TlInS (C2/m)

TlInS was derived from TlInSe (C2/m) by replacing Se by S.

How was it computed?
Structure relaxed by r2SCAN in the program VASP. Relaxed separately: PBEsol (VASP) and the machine-learned potential PET-MAD-S 1.6.

Computing times, on virtual CPUs of a shared Intel Xeon server
Method | k-points | One run
r2SCAN (VASP) | 9×9×9 | not given
r2SCAN (GPAW) | 9×9×9 | 16 min on 8 CPUs
PBEsol (VASP) | 9×9×9 | not given
OFR2 (VASP) | 9×9×9 | not given
SCAN (VASP) | 9×9×9 | not given
HSE06 (VASP) | 8×8×8 | not given
PET-MAD-S 1.6 | n/a | under 1 s on 1 CPU
One run is the wall time to compute the 6-atom cell from scratch, at fixed geometry with those k-points, plus any analysis of its bands, orbitals and charges, which differs between methods. HSE06 (VASP) takes its exact exchange from every second k-point along each axis.

The formation energy's elemental references include the S8 molecule. The density of states is a broadened average over interpolated bands, and can be 20% or more from the value at the Fermi level itself.

Where are the atoms?
{"space_group": "C2/m (No. 12)", "abc_angstrom": [13.148, 4.006, 7.465], "angles": [90, 119.81, 90], "sites": [["S", "4i", 0.2275, 0, 0.1947], ["In", "4i", 0.3957, 0, 0.0534], ["Tl", "4i", 0.1064, 0, 0.4328]]}

What does the calculation predict?
Method | Formation energy (eV/atom) | Volume per atom (Å³) | Bulk modulus (GPa) | Density of states at E_F (states/eV per atom)
r2SCAN | −0.428 | 28.43 | n/a | 0.11
PBEsol | −0.309 | 26.76 | n/a | 0.20
PET-MAD-S 1.6 | −0.442 | 28.13 | 26 | n/a

It has no band gap in r2SCAN. It has none in HSE06 either.

What is known of its stability?
At 0 K, PET-MAD-S 1.6 finds no imaginary vibration in a supercell of 12 atoms.